Relaxed structures: GeO2

In GeO2, every O atom was replaced by S or Se. Each began in the structure of GeO2, and the atoms and the lattice relaxed within its symmetry.

GeO2 (P6222), unstable to distortion according to a learned potential, relaxed in r2SCAN+rVV10 (our DFT code):
{"group": "P6_222", "cell": {"a": 5.35, "c": 5.886}, "sites": [["Ge", "3c", 0, 0.5, "2/3"], ["O", "6j", 0.1983, 0.3965, 0.5]]}

GeO2 (P6222), unstable to distortion according to a learned potential, relaxed in LDA (CP2K):
{"group": "P6_222", "cell": {"a": 5.278, "c": 5.824}, "sites": [["Ge", "3c", 0, 0.5, "2/3"], ["O", "6j", 0.1973, 0.3946, 0.5]]}

GeS2 (P6222), unstable to distortion according to a learned potential, relaxed in r2SCAN (our DFT code):
{"group": "P6_222", "cell": {"a": 6.521, "c": 7.131}, "sites": [["Ge", "3c", 0, 0.5, "2/3"], ["S", "6j", 0.1647, 0.3295, 0.5]]}

GeS2 (P6222), unstable to distortion according to a learned potential, relaxed in PBE (VASP):
{"group": "P6_222", "cell": {"a": 6.652, "c": 7.125}, "sites": [["Ge", "3c", 0, 0.5, "2/3"], ["S", "6j", 0.1642, 0.3283, 0.5]]}

GeS2 (P6222), unstable to distortion according to a learned potential, relaxed in r2SCAN+rVV10 (our DFT code):
{"group": "P6_222", "cell": {"a": 6.47, "c": 7.143}, "sites": [["Ge", "3c", 0, 0.5, "2/3"], ["S", "6j", 0.1634, 0.3268, 0.5]]}

GeS2 (P6222), unstable to distortion according to a learned potential, relaxed in LDA (CP2K):
{"group": "P6_222", "cell": {"a": 6.341, "c": 7.091}, "sites": [["Ge", "3c", 0, 0.5, "2/3"], ["S", "6j", 0.1592, 0.3183, 0.5]]}

GeSe2 (P6222), relaxed in r2SCAN (our DFT code):
{"group": "P6_222", "cell": {"a": 6.941, "c": 7.484}, "sites": [["Ge", "3c", 0, 0.5, "2/3"], ["Se", "6j", 0.1618, 0.3236, 0.5]]}

GeSe2 (P6222), relaxed in PBEsol (our DFT code):
{"group": "P6_222", "cell": {"a": 6.918, "c": 7.401}, "sites": [["Ge", "3c", 0, 0.5, "2/3"], ["Se", "6j", 0.1585, 0.317, 0.5]]}

GeSe2 (P6222), relaxed in PBE (VASP):
{"group": "P6_222", "cell": {"a": 7.102, "c": 7.448}, "sites": [["Ge", "3c", 0, 0.5, "2/3"], ["Se", "6j", 0.1612, 0.3223, 0.5]]}

GeSe2 (P6222), relaxed in r2SCAN+rVV10 (our DFT code):
{"group": "P6_222", "cell": {"a": 6.875, "c": 7.499}, "sites": [["Ge", "3c", 0, 0.5, "2/3"], ["Se", "6j", 0.1603, 0.3205, 0.5]]}

GeSe2 (P6222), relaxed in LDA (CP2K):
{"group": "P6_222", "cell": {"a": 6.783, "c": 7.401}, "sites": [["Ge", "3c", 0, 0.5, "2/3"], ["Se", "6j", 0.1565, 0.3129, 0.5]]}
